Relaxed structures: TaNb2N3

In TaNb2N3, every N atom was replaced by C or P. Each began in the structure of TaNb2N3, and the atoms and the lattice relaxed within its symmetry.

TaNb2P3 (P-6m2), relaxed in PBE:
{"group": "P-6m2", "cell": {"a": 3.327, "c": 10.017}, "sites": [["Nb", "2i", "2/3", "1/3", 0.3332], ["P", "1d", "1/3", "2/3", 0.5], ["P", "2h", "1/3", "2/3", 0.1666], ["Ta", "1e", "2/3", "1/3", 0]]}

TaNb2C3 (P-6m2), held on the lattice of TaNb2N3, relaxed in PBE:
{"group": "P-6m2", "cell": {"a": 2.958, "c": 8.665}, "sites": [["C", "1d", "1/3", "2/3", 0.5], ["C", "2h", "1/3", "2/3", 0.1661], ["Nb", "2i", "2/3", "1/3", 0.3334], ["Ta", "1e", "2/3", "1/3", 0]]}
